Relaxed structures: LiAgF2

Films of LiAgF2 were cut with (100) or (110) faces. Each has the bulk's composition, and bare surfaces. Indices refer to the conventional cell of the ordered crystal (Pmn21). The in-plane lattice was held at the bulk's, and all atoms relaxed.

LiAgF2 (Pmn21), relaxed in WC (SIESTA):
{"group": "Pmn2_1", "cell": {"a": 3.09, "b": 6.812, "c": 4.941}, "sites": [["Ag", "2a", 0, 0.896, 0.6266], ["F", "2a", 0, 0.564, 0.6856], ["F", "2a", 0, 0.8376, 0.1381], ["Li", "2a", 0, 0.5674, 0.0708]]}

The (100) surface of LiAgF2 (Pmn21), 9.4 Å film, relaxed in WC (SIESTA):
24
Lattice="6.8116 0 0 0 4.9398 0 0 0 20.8332" pbc="T T F"
F 5.924 0.65 6.503
F 3.936 3.407 6.522
Li 4.132 0.296 6.673
Ag 6.069 3.017 6.867
F 3.023 0.91 8.044
Li 3.013 2.82 8.006
F 1.178 3.136 8.041
Ag 0.732 0.605 8.158
F 3.87 3.4 9.617
Li 3.821 0.366 9.662
F 5.645 0.766 9.669
Ag 6.141 3.17 9.732
Ag 0.671 0.7 11.101
F 2.942 0.931 11.217
Li 2.991 2.836 11.171
F 1.167 3.236 11.164
Ag 6.079 3.075 12.675
Li 3.798 0.35 12.827
F 5.634 0.666 12.793
F 3.789 3.38 12.789
Ag 0.743 0.547 13.966
Li 2.679 2.766 14.16
F 2.876 0.937 14.311
F 0.888 3.12 14.33

The (110) surface of LiAgF2 (Pmn21), 8.5 Å film, relaxed in PBE (VASP):
24
Lattice="5.0806 0 0 0 7.4874 0 0 0 19.8071" pbc="T T F"
F 0.901 2.279 6.286
Ag 0.698 0.24 6.863
Li 0.353 3.831 7.074
F 3.564 3.94 7.097
F 0.92 5.617 7.439
Ag 3.215 1.857 7.459
F 3.348 7.213 7.59
Li 2.789 5.468 7.758
F 0.706 3.549 9.05
Li 0.19 5.362 9.234
Ag 0.563 1.435 9.564
F 3.397 5.259 9.616
Ag 3.103 3.154 10.243
F 0.857 6.817 10.191
Li 2.731 6.715 10.573
F 3.247 1.04 10.758
Li 0.248 6.609 12.049
F 0.808 4.864 12.217
Ag 0.675 2.733 12.348
F 3.461 6.459 12.368
F 1.024 0.649 12.711
Li 2.893 0.759 12.733
Ag 3.238 4.349 12.944
F 3.441 2.31 13.521

The (110) surface of LiAgF2 (Pmn21), 8.5 Å film, relaxed in WC (SIESTA):
24
Lattice="4.9398 0 0 0 7.4795 0 0 0 19.8071" pbc="T T F"
F 0.797 2.148 6.362
Ag 0.607 0.178 7.035
Li 0.352 3.805 7.074
F 3.401 3.885 7.062
F 0.855 5.606 7.523
Ag 3.052 1.855 7.623
Li 2.749 5.419 7.853
F 3.144 7.269 8.215
F 0.857 3.507 8.937
Ag 0.557 1.483 9.543
Li 0.349 5.189 9.597
F 3.354 5.142 9.663
F 0.885 6.922 10.144
Li 2.818 6.875 10.21
Ag 3.027 3.102 10.264
F 3.327 1.077 10.871
F 0.674 4.795 11.592
Li 0.279 6.645 11.954
Ag 0.582 2.73 12.185
F 3.325 6.458 12.284
F 0.931 0.699 12.746
Li 2.822 0.779 12.733
Ag 3.077 4.406 12.772
F 3.266 2.436 13.445
